Crystal record: Ag2SbScSe4 (Ama2)

This crystal was modelled from Ag2SbGaSe4 (I-4) by rearranging the Ag and Sb atoms into a pattern of space group Ama2, then replacing Ga by Sc.

VASP relaxed the cell in PBEsol, with PBE PAW potentials (Sc_sv, Se, Ag, Sb), a 450 eV cutoff, Gaussian smearing of 0.02 eV. That geometry also served for the hybrid HSE06 (VASP). A copy was also relaxed with the machine-learned potential MACE-MPA-0 and r2SCAN (VASP).

Computing times, on virtual CPUs of a shared Intel Xeon server
Method | k-points | One run
PBEsol (VASP) | 4×4×3 | 3.4 min on 2 CPUs
r2SCAN (VASP) | 4×4×3 | 3.1 min on 8 CPUs
B1WC (VASP) | 2×2×2 | 6 min on 16 CPUs
HSE06 (VASP) | 2×2×2 | 5.9 min on 16 CPUs
MACE-MPA-0 | n/a | under 1 s on 1 CPU
One run is the wall time to compute the 16-atom cell from scratch, at fixed geometry with those k-points, plus any analysis of its bands, orbitals and charges, which differs between methods.

A machine-learned potential finds that this structure, once disturbed, distorts and gains at least 19 meV per atom. Spin-orbit coupling is left out of the properties listed below, though the crystal holds Sb.

data_Ag2SbScSe4
_symmetry_space_group_name_H-M 'Ama2'
_symmetry_Int_Tables_number 40
_cell_length_a 9.123
_cell_length_b 8.183
_cell_length_c 11.894
_cell_angle_alpha 90
_cell_angle_beta 90
_cell_angle_gamma 90
loop_
_atom_site_label
_atom_site_fract_x
_atom_site_fract_y
_atom_site_fract_z
Sc1 0.25 0.2628 0.245
Se1 0.25 0.4795 0.3906
Se2 0.75 0.0096 0.3591
Se3 0.0011 0.2441 0.137
Ag1 0.25 0.2069 0.7434
Ag2 0 0 0.99
Sb1 0 0 0.498

Sc has 4 Se at 2.48 to 2.61 Å; Ag has 4 Se at 2.55 to 2.70 Å; Sb has 4 Se at 2.67 to 2.82 Å.

At 0 K, MACE-MPA-0 finds a vibration that is very soft or unstable.

Band gap (eV): PBEsol gives 0.24, HSE06 gives 0.63, r2SCAN gives 0.41
Formation energy (eV/atom): PBEsol gives −0.441, MACE-MPA-0 gives −0.504, r2SCAN gives −0.577
Volume per atom (Å³): PBEsol gives 27.75, MACE-MPA-0 gives 29.32, r2SCAN gives 28.83